Relaxed structures from a DFT study of N on As's site in InAs (F-43m); neutral

They can include metastable forms, forms that only their symmetry keeps from distorting, and reference structures, such as a clean host or a free molecule. Many lattices were held, and may come from another functional.

A supercell with the defect (31 As, 32 In and 1 N atoms), relaxed in r2SCAN:
64
Lattice="0 12.2627 0 -12.2627 0 0 0 0 12.2627" pbc="T T T"
In -6.144 0 0.001
In -3.053 3.063 0.001
In -12.261 6.117 0.001
In -6.165 6.095 0.009
In -9.198 9.208 0.001
In -3.031 9.229 0.009
In -12.048 0.212 0.213
In -9.411 2.849 0.213
N -10.727 1.533 1.531
As -4.597 1.533 1.531
As -7.736 4.524 1.522
As -1.457 4.524 1.539
As -10.728 7.664 1.531
As -4.596 7.664 1.531
As -7.736 10.803 1.539
As -1.457 10.804 1.521
In -9.41 0.212 2.851
In -12.048 2.85 2.851
In -3.052 0 3.063
In -6.144 3.063 3.064
In -9.198 6.117 3.064
In -3.031 6.096 3.055
In -12.261 9.208 3.063
In -6.164 9.229 3.056
As -7.736 1.524 4.523
As -1.457 1.542 4.522
As -10.736 4.524 4.522
As -10.719 10.804 4.523
As -4.594 4.592 4.59
As -7.668 7.666 4.59
As -1.524 7.662 4.59
As -4.597 10.736 4.59
In -12.261 0 6.118
In -6.164 0.008 6.096
In -9.199 3.062 6.118
In -3.031 3.054 6.097
In -12.252 6.095 6.096
In -6.132 6.128 6.131
In -9.206 9.229 6.097
In -3.064 9.195 6.131
As -10.728 1.532 7.663
As -4.596 1.532 7.662
As -7.669 4.591 7.664
As -1.524 4.592 7.66
As -10.728 7.664 7.662
As -4.596 7.664 7.662
As -7.668 10.736 7.66
As -1.524 10.736 7.664
In -9.197 -0.001 9.208
In -3.031 0.008 9.231
In -12.261 3.063 9.209
In -6.165 3.054 9.23
In -9.206 6.095 9.23
In -3.064 6.129 9.197
In -12.252 9.229 9.23
In -6.132 9.196 9.198
As -4.599 4.592 10.734
As -7.669 7.662 10.734
As -1.524 7.666 10.734
As -4.594 10.736 10.734
As -7.736 1.541 10.801
As -1.457 1.524 10.802
As -10.719 4.525 10.802
As -10.736 10.804 10.801

A supercell with the defect (107 As, 108 In and 1 N atoms), relaxed in r2SCAN:
216
Lattice="0 18.3941 0 -18.3941 0 0 0 0 18.3941" pbc="T T T"
In -6.126 0.007 0.007
In -9.199 3.058 0.007
In -12.319 6.074 0.007
In -6.125 6.128 0.003
In -15.335 9.194 0.006
In -9.21 9.183 0.008
In -3.061 9.191 0.004
In -18.386 12.266 0.007
In -12.266 12.269 0.004
In -6.116 12.278 0.008
In -9.202 15.333 0.004
In -3.008 15.385 0.006
In -18.173 0.221 0.221
In -15.548 2.846 0.219
N -16.861 1.533 1.532
As -10.742 1.532 1.532
As -4.583 1.532 1.533
As -13.88 4.513 1.528
As -1.447 4.513 1.538
As -7.663 4.595 1.533
As -10.763 7.63 1.525
As -4.564 7.63 1.541
As -16.861 7.651 1.532
As -13.798 10.73 1.532
As -7.663 10.73 1.533
As -1.529 10.729 1.533
As -16.861 13.809 1.532
As -10.764 13.83 1.541
As -4.564 13.829 1.525
As -13.881 16.947 1.538
As -7.663 16.864 1.533
As -1.448 16.945 1.526
In -15.549 0.221 2.845
In -18.174 2.845 2.845
In -9.2 0.007 3.058
In -12.278 3.068 3.067
In -6.126 3.058 3.057
In -15.325 6.115 3.068
In -9.202 6.127 3.061
In -3.007 6.073 3.058
In -18.386 9.193 3.058
In -12.266 9.191 3.061
In -6.116 9.182 3.057
In -15.335 12.266 3.057
In -9.211 12.277 3.057
In -3.062 12.267 3.062
In -6.125 15.332 3.061
In -0.002 15.344 3.068
In -12.32 15.387 3.058
In -3.048 18.39 3.068
As -13.881 1.527 4.512
As -1.448 1.538 4.514
As -16.866 4.512 4.513
As -16.855 16.945 4.513
As -7.664 1.533 4.595
As -10.735 4.594 4.595
As -4.587 4.587 4.588
As -13.799 7.658 4.595
As -7.662 7.659 4.592
As -1.522 7.652 4.587
As -16.861 10.73 4.595
As -10.734 10.73 4.592
As -4.594 10.727 4.593
As -13.806 13.806 4.587
As -7.666 13.8 4.592
As -1.53 13.8 4.595
As -10.741 16.871 4.588
As -4.593 16.864 4.595
In -12.32 0.007 6.073
In -6.125 0.004 6.127
In -15.324 3.069 6.114
In -9.202 3.061 6.127
In -3.008 3.059 6.074
In -18.386 6.073 6.073
In -12.263 6.13 6.129
In -6.123 6.123 6.123
In -15.332 9.191 6.126
In -9.196 9.196 6.126
In -3.057 9.189 6.123
In -18.389 12.268 6.127
In -12.27 12.27 6.123
In -6.131 12.262 6.126
In -9.204 15.336 6.123
In -3.064 15.329 6.13
In -15.334 15.385 6.074
In -0.002 18.39 6.114
As -16.861 1.532 7.649
As -10.764 1.524 7.63
As -4.565 1.54 7.63
As -16.869 7.63 7.629
As -16.853 13.829 7.63
As -13.798 4.595 7.658
As -7.662 4.592 7.66
As -1.522 4.588 7.652
As -10.73 7.663 7.663
As -4.595 7.66 7.66
As -13.802 10.731 7.659
As -7.664 10.729 7.662
As -1.526 10.728 7.659
As -10.734 13.799 7.66
As -4.598 13.795 7.664
As -13.806 16.872 7.652
As -7.666 16.867 7.66
As -1.53 16.864 7.659
In -15.336 0.007 9.192
In -9.211 0.009 9.182
In -3.062 0.004 9.191
In -18.386 3.058 9.192
In -12.266 3.062 9.191
In -6.116 3.057 9.182
In -15.332 6.128 9.19
In -9.197 6.126 9.197
In -3.057 6.124 9.189
In -18.385 9.182 9.182
In -12.267 9.197 9.197
In -6.129 9.195 9.195
In -15.336 12.277 9.182
In -9.198 12.264 9.195
In -3.06 12.262 9.197
In -18.39 15.331 9.191
In -12.27 15.336 9.189
In -6.131 15.333 9.197
As -13.798 1.532 10.729
As -7.664 1.532 10.73
As -1.53 1.533 10.729
As -16.861 4.595 10.729
As -10.734 4.592 10.732
As -4.594 4.592 10.728
As -13.802 7.659 10.731
As -7.664 7.661 10.73
As -1.526 7.659 10.728
As -16.861 10.73 10.729
As -10.732 10.729 10.73
As -4.596 10.729 10.73
As -13.802 13.8 10.728
As -7.664 13.797 10.73
As -1.527 13.799 10.732
As -16.861 16.864 10.729
As -10.734 16.866 10.728
As -4.594 16.867 10.732
In -18.387 0.007 12.266
In -12.266 0.004 12.267
In -6.117 0.009 12.277
In -15.335 3.059 12.264
In -9.211 3.057 12.277
In -3.061 3.061 12.267
In -18.389 6.127 12.268
In -12.27 6.124 12.27
In -6.131 6.126 12.262
In -15.336 9.183 12.276
In -9.199 9.195 12.264
In -3.06 9.197 12.262
In -18.385 12.277 12.277
In -12.267 12.262 12.262
In -6.129 12.264 12.264
In -15.332 15.333 12.268
In -9.196 15.333 12.262
In -3.058 15.336 12.27
As -16.861 1.533 13.808
As -10.764 1.54 13.829
As -4.564 1.524 13.829
As -13.807 4.587 13.807
As -7.665 4.592 13.8
As -1.529 4.595 13.801
As -16.853 7.63 13.829
As -10.734 7.66 13.799
As -4.598 7.663 13.796
As -13.802 10.728 13.8
As -7.664 10.729 13.798
As -1.526 10.731 13.8
As -16.869 13.83 13.829
As -10.73 13.796 13.796
As -4.595 13.799 13.8
As -13.799 16.864 13.801
As -7.663 16.867 13.801
As -1.522 16.872 13.807
In -9.203 0.005 15.333
In -6.124 3.062 15.332
In -0.002 3.068 15.343
In -9.204 6.123 15.336
In -3.063 6.13 15.329
In -18.389 9.191 15.332
In -12.27 9.189 15.336
In -6.131 9.197 15.333
In -15.332 12.269 15.332
In -9.197 12.262 15.333
In -3.057 12.27 15.336
In -12.264 15.33 15.329
In -6.124 15.336 15.336
In -15.325 18.392 15.344
In -3.007 0.007 15.386
In -12.32 3.058 15.385
In -15.336 6.074 15.385
In -18.386 15.386 15.386
As -13.881 1.537 16.946
As -7.663 1.532 16.864
As -1.446 1.527 16.947
As -16.856 4.513 16.946
As -10.741 4.587 16.872
As -4.593 4.595 16.864
As -13.806 7.652 16.872
As -7.666 7.659 16.867
As -1.529 7.658 16.864
As -16.861 10.73 16.864
As -10.735 10.728 16.868
As -4.593 10.731 16.868
As -13.798 13.801 16.864
As -7.663 13.8 16.868
As -1.522 13.806 16.871
As -16.867 16.947 16.947
As -10.735 16.864 16.865
As -4.587 16.872 16.872
In -3.048 3.069 18.39
In -0.002 6.115 18.391
In -15.325 15.346 18.39
In -12.278 18.391 18.391

A supercell with the defect (31 As, 32 In and 1 N atoms), relaxed in HSE06 with r2SCAN's correction to the forces for the k-mesh:
64
Lattice="0 12.2189 0 -12.2189 0 0 0 0 12.2189" pbc="T T T"
In -6.122 0.001 0.002
In -3.041 3.052 0.001
In -12.216 6.094 0.001
In -6.142 6.074 0.009
In -9.165 9.175 0.001
In -3.021 9.196 0.008
In -12.008 0.209 0.21
In -9.377 2.838 0.212
N -10.693 1.524 1.523
As -4.58 1.528 1.526
As -7.708 4.507 1.516
As -1.452 4.509 1.533
As -10.689 7.636 1.526
As -4.58 7.636 1.525
As -7.708 10.764 1.534
As -1.453 10.764 1.517
In -9.378 0.21 2.84
In -12.007 2.839 2.841
In -3.02 6.075 3.045
In -6.142 9.196 3.045
In -3.04 0.001 3.052
In -6.123 3.051 3.052
In -9.164 6.093 3.052
In -12.216 9.176 3.052
As -7.709 1.518 4.506
As -1.452 1.535 4.508
As -10.698 4.508 4.506
As -10.681 10.764 4.507
As -4.578 4.575 4.573
As -7.641 7.638 4.573
As -1.518 7.635 4.574
As -4.581 10.698 4.574
In -12.216 0.001 6.096
In -6.142 0.008 6.075
In -9.166 3.05 6.095
In -3.02 3.045 6.075
In -12.209 6.074 6.074
In -6.109 6.107 6.109
In -9.172 9.196 6.075
In -3.053 9.164 6.109
As -10.689 1.527 7.636
As -4.58 1.528 7.635
As -7.642 4.575 7.636
As -1.517 4.575 7.633
As -10.689 7.636 7.634
As -4.579 7.636 7.636
As -7.64 10.697 7.632
As -1.518 10.699 7.637
In -9.163 -0.001 9.176
In -3.021 0.009 9.196
In -6.143 3.045 9.197
In -12.215 3.051 9.178
In -9.172 6.074 9.197
In -3.052 6.107 9.164
In -12.208 9.196 9.196
In -6.108 9.164 9.165
As -4.582 4.576 10.696
As -7.641 7.635 10.696
As -1.518 7.639 10.697
As -4.578 10.699 10.697
As -7.708 1.535 10.763
As -1.453 1.52 10.763
As -10.68 4.509 10.763
As -10.697 10.764 10.762

A supercell with the defect (31 As, 32 In and 1 N atoms), relaxed in PBEsol with r2SCAN's correction to the forces for the k-mesh:
64
Lattice="0 12.2452 0 -12.2452 0 0 0 0 12.2452" pbc="T T T"
In -6.135 0.001 0.003
In -3.048 3.058 0
In -12.242 6.108 0
In -6.156 6.087 0.009
In -9.185 9.196 0
In -3.027 9.217 0.009
In -12.027 0.214 0.215
In -9.4 2.842 0.216
N -10.713 1.529 1.53
As -4.59 1.531 1.53
As -7.726 4.515 1.518
As -1.453 4.516 1.538
As -10.713 7.653 1.529
As -4.59 7.652 1.529
As -7.726 10.788 1.539
As -1.453 10.789 1.516
In -9.398 0.213 2.844
In -12.029 2.843 2.844
In -3.025 6.086 3.05
In -3.046 0 3.057
In -6.136 3.058 3.06
In -9.184 6.107 3.057
In -12.243 9.196 3.059
In -6.156 9.217 3.051
As -7.726 1.519 4.515
As -1.454 1.542 4.515
As -10.722 4.516 4.514
As -10.701 10.789 4.516
As -4.589 4.586 4.584
As -7.658 7.654 4.583
As -1.523 7.651 4.584
As -4.591 10.721 4.583
In -12.242 0.001 6.108
In -6.155 0.009 6.087
In -9.185 3.057 6.108
In -3.026 3.05 6.087
In -12.234 6.085 6.085
In -6.123 6.122 6.122
In -9.193 9.216 6.088
In -3.061 9.184 6.122
As -1.522 4.585 7.649
As -7.657 10.721 7.649
As -10.713 1.53 7.652
As -4.59 1.531 7.652
As -7.658 4.585 7.653
As -10.713 7.652 7.651
As -4.59 7.653 7.653
As -1.522 10.721 7.653
In -9.184 -0.001 9.196
In -3.026 0.009 9.217
In -6.157 3.049 9.217
In -12.243 3.058 9.197
In -9.194 6.087 9.217
In -3.059 6.121 9.184
In -12.235 9.217 9.217
In -6.122 9.185 9.185
As -4.592 4.585 10.718
As -7.658 7.651 10.719
As -1.522 7.655 10.719
As -4.588 10.722 10.72
As -7.727 1.54 10.788
As -1.454 1.52 10.788
As -10.702 4.516 10.788
As -10.723 10.789 10.787
